Crystal record: HfTi2MoN4 (P-3m1)

The starting structure is that of MoN (P6_3/mmc), with 1/2 of the Mo replaced by Ti and 1/4 of the Mo replaced by Hf in one ordered arrangement.

How was it computed?
Our DFT code relaxed the cell in r2SCAN, with our DFT code's soft PAW datasets, plane waves to 500 eV, Gaussian smearing of 0.1 eV. That geometry also served for the hybrid HSE06 (our DFT code). A copy was also relaxed with PBEsol (our DFT code) and the machine-learned potential PET-OMAD-S.

Computing times, on virtual CPUs of a shared Intel Xeon server
Method | k-points | One run
r2SCAN (our DFT code) | 16×16×4 | 66 s on 1 CPU
r2SCAN (VASP) | 16×16×4 | not given
PBEsol (our DFT code) | 16×16×4 | 55 s on 1 CPU
r2SCAN+SOC (our DFT code) | 16×16×4 | 1.8 min on 2 CPUs
HSE06 (our DFT code) | 15×15×4 | 66 s on 8 CPUs
HISS (our DFT code) | 15×15×4 | 60 s on 8 CPUs
PET-OMAD-S | n/a | under 1 s on 1 CPU
One run is the wall time to compute the 8-atom cell from scratch, at fixed geometry with those k-points, plus any analysis of its bands, orbitals and charges, which differs between methods.

HSE06 tends to make a metal's bands too wide and its moments too large, so a GGA is often nearer to measurement. The density of states is a broadened average over interpolated bands, and can be 20% or more from the value at the Fermi level itself.

Where are the atoms?
The crystal is trigonal, P-3m1 (No. 164), with a = 2.979 Å, c = 10.840 Å. Its sites are N 2d (1/3, 2/3, 0.1315), 2d (2/3, 1/3, 0.3690); Ti 2c (0, 0, 0.2528); Mo 1b (0, 0, 1/2); Hf 1a (0, 0, 0).

What does the calculation predict?
Property | r2SCAN | HSE06 | PBEsol | PET-OMAD-S
Formation energy (eV/atom) | −1.310 | n/a | −1.317 | −1.368
Volume per atom (Å³) | 10.41 | n/a | 10.19 | 10.14
Bulk modulus (GPa) | n/a | n/a | 292 | 274
Density of states at E_F (states/eV per atom) | 0.42 | 0.28 | 0.49 | n/a
Shear modulus (GPa) | n/a | n/a | 176 | 161
Debye temperature from elasticity (K) | n/a | n/a | 686 | 656
Highest phonon at Γ (cm⁻¹) | n/a | n/a | 567 | 591

It has no band gap in r2SCAN, and the states at the Fermi level are mainly Ti d and Mo d. It has none in HSE06 or HISS either.

What is known of its stability?
At 0 K, PBEsol finds no imaginary vibration at the zone centre, though PET-OMAD-S finds it unstable, with imaginary vibration in a supercell of 32 atoms (down to 175i cm⁻¹).